Relaxed structures: TaWMo

The outermost plane of Mo on both faces of a (010) film of TaWMo was replaced by Ti, Ru or Re. The film has 12 atoms in its cell. They relaxed, at the in-plane lattice that an earlier step gave it.

A (010) film of TaWMo, about 14 Å thick (on the ordered crystal's own axes), relaxed in PBE (Quantum ESPRESSO):
12
Lattice="4.588 0 0 0 3.2124 0 0 0 24.3614" pbc="T T F"
Mo 0 0 6.576
W 2.294 1.606 6.591
Ta 2.294 0 8.792
Ta 0 1.606 8.786
Mo 0 0 11.092
W 2.294 1.606 11.09
W 2.294 0 13.272
Mo 0 1.606 13.269
Ta 0 0 15.575
Ta 2.294 1.606 15.569
W 2.294 0 17.77
Mo 0 1.606 17.785

A (010) film of TaWMo, about 14 Å thick (on the ordered crystal's own axes), with Ti for the outermost Mo, relaxed in PBE (Quantum ESPRESSO):
12
Lattice="4.588 0 0 0 3.2124 0 0 0 24.2249" pbc="T T F"
Ti 0 0 6.461
W 2.294 1.606 6.534
Ta 2.294 0 8.718
Ta 0 1.606 8.754
Mo 0 0 11.029
W 2.294 1.606 11.021
W 2.294 0 13.204
Mo 0 1.606 13.196
Ta 0 0 15.471
Ta 2.294 1.606 15.507
W 2.294 0 17.691
Ti 0 1.606 17.764

A (010) film of TaWMo, about 14 Å thick (on the ordered crystal's own axes), with Ru for the outermost Mo, relaxed in PBE (Quantum ESPRESSO):
12
Lattice="4.588 0 0 0 3.2124 0 0 0 24.2249" pbc="T T F"
Ru 0 0 6.611
W 2.294 1.606 6.564
Ta 2.294 0 8.731
Ta 0 1.606 8.688
Mo 0 0 11.02
W 2.294 1.606 11.011
W 2.294 0 13.214
Mo 0 1.606 13.205
Ta 0 0 15.537
Ta 2.294 1.606 15.494
Ru 0 1.606 17.614
W 2.294 0 17.661

A (010) film of TaWMo, about 14 Å thick (on the ordered crystal's own axes), with Re for the outermost Mo, relaxed in PBE (Quantum ESPRESSO):
12
Lattice="4.588 0 0 0 3.2124 0 0 0 24.2249" pbc="T T F"
W 2.294 1.606 6.516
Re 0 0 6.571
Ta 2.294 0 8.724
Ta 0 1.606 8.704
Mo 0 0 11.024
W 2.294 1.606 11.014
W 2.294 0 13.211
Mo 0 1.606 13.201
Ta 0 0 15.521
Ta 2.294 1.606 15.5
W 2.294 0 17.709
Re 0 1.606 17.653
